Relaxed structures: TaNb4N5

In TaNb4N5, one Ta atom in 4 was replaced by Ti, Mo or W. All runs used one cell of 40 atoms, in which the atoms and the lattice relaxed.

Ti substituting for Ta in TaNb4N5 (P-6m2), 1 in 4, relaxed in r2SCAN:
{"group": "P-6m2", "cell": {"a": 5.894, "c": 14.345}, "sites": [["N", "1c", "1/3", "2/3", 0], ["N", "2h", "1/3", "2/3", 0.2], ["N", "2h", "1/3", "2/3", 0.4014], ["N", "3j", 0.3331, 0.1665, 0], ["N", "6n", 0.333, 0.1665, 0.2004], ["N", "6n", 0.3332, 0.1666, 0.4011], ["Nb", "2g", 0, 0, 0.1004], ["Nb", "2g", 0, 0, 0.302], ["Nb", "6n", 0.0001, 0.5, 0.1003], ["Nb", "6n", 0.5004, 0.0008, 0.3006], ["Ta", "3k", 0.5007, 0.0014, 0.5], ["Ti", "1b", 0, 0, 0.5]]}

Ti substituting for Ta in TaNb4N5 (P-6m2), 1 in 4, relaxed in PBEsol:
{"group": "P-6m2", "cell": {"a": 5.859, "c": 14.25}, "sites": [["N", "1c", "1/3", "2/3", 0], ["N", "2h", "1/3", "2/3", 0.2001], ["N", "2h", "1/3", "2/3", 0.4011], ["N", "3j", 0.333, 0.1665, 0], ["N", "6n", 0.3328, 0.1664, 0.4009], ["N", "6n", 0.3329, 0.1665, 0.2004], ["Nb", "2g", 0, 0, 0.1004], ["Nb", "2g", 0, 0, 0.3019], ["Nb", "6n", 0, 0.5, 0.1002], ["Nb", "6n", 0.5004, 0.0008, 0.3005], ["Ta", "3k", 0.5006, 0.0013, 0.5], ["Ti", "1b", 0, 0, 0.5]]}

Mo substituting for Ta in TaNb4N5 (P-6m2), 1 in 4, relaxed in r2SCAN:
{"group": "P-6m2", "cell": {"a": 5.892, "c": 14.374}, "sites": [["Mo", "1b", 0, 0, 0.5], ["N", "1c", "1/3", "2/3", 0], ["N", "2h", "1/3", "2/3", 0.2004], ["N", "2h", "1/3", "2/3", 0.402], ["N", "3j", 0.3332, 0.1666, 0], ["N", "6n", 0.3327, 0.1663, 0.2008], ["N", "6n", 0.3348, 0.1674, 0.4025], ["Nb", "2g", 0, 0, 0.1002], ["Nb", "2g", 0, 0, 0.3009], ["Nb", "6n", 0.0007, 0.5003, 0.3001], ["Nb", "6n", 0.5, 0, 0.1001], ["Ta", "3k", 0.5013, 0.0026, 0.5]]}

Mo substituting for Ta in TaNb4N5 (P-6m2), 1 in 4, relaxed in PBEsol:
{"group": "P-6m2", "cell": {"a": 5.858, "c": 14.281}, "sites": [["Mo", "1b", 0, 0, 0.5], ["N", "1c", "1/3", "2/3", 0], ["N", "2h", "1/3", "2/3", 0.2002], ["N", "2h", "1/3", "2/3", 0.4015], ["N", "3j", 0.3332, 0.1666, 0], ["N", "6n", 0.3327, 0.1663, 0.2007], ["N", "6n", 0.334, 0.167, 0.4021], ["Nb", "2g", 0, 0, 0.1001], ["Nb", "2g", 0, 0, 0.3008], ["Nb", "6n", 0.0007, 0.5004, 0.3001], ["Nb", "6n", 0.5, 0.0001, 0.1001], ["Ta", "3k", 0.5011, 0.0022, 0.5]]}

W substituting for Ta in TaNb4N5 (P-6m2), 1 in 4, relaxed in r2SCAN:
{"group": "P-6m2", "cell": {"a": 5.891, "c": 14.382}, "sites": [["N", "1c", "1/3", "2/3", 0], ["N", "2h", "1/3", "2/3", 0.2005], ["N", "2h", "1/3", "2/3", 0.4018], ["N", "3j", 0.3333, 0.1667, 0], ["N", "6n", 0.332, 0.166, 0.4029], ["N", "6n", 0.3329, 0.1664, 0.2007], ["Nb", "2g", 0, 0, 0.1], ["Nb", "2g", 0, 0, 0.3003], ["Nb", "6n", 0.0008, 0.5004, 0.3], ["Nb", "6n", 0.5, 0.0001, 0.1], ["Ta", "3k", 0.5006, 0.0012, 0.5], ["W", "1b", 0, 0, 0.5]]}

W substituting for Ta in TaNb4N5 (P-6m2), 1 in 4, relaxed in PBEsol:
{"group": "P-6m2", "cell": {"a": 5.858, "c": 14.29}, "sites": [["N", "1c", "1/3", "2/3", 0], ["N", "2h", "1/3", "2/3", 0.2003], ["N", "2h", "1/3", "2/3", 0.4013], ["N", "3j", 0.3333, 0.1667, 0], ["N", "6n", 0.3316, 0.1658, 0.4024], ["N", "6n", 0.3329, 0.1664, 0.2006], ["Nb", "2g", 0, 0, 0.1], ["Nb", "2g", 0, 0, 0.3002], ["Nb", "6n", 0.0008, 0.5004, 0.3], ["Nb", "6n", 0.5, 0.0001, 0.1], ["Ta", "3k", 0.5005, 0.0009, 0.5], ["W", "1b", 0, 0, 0.5]]}
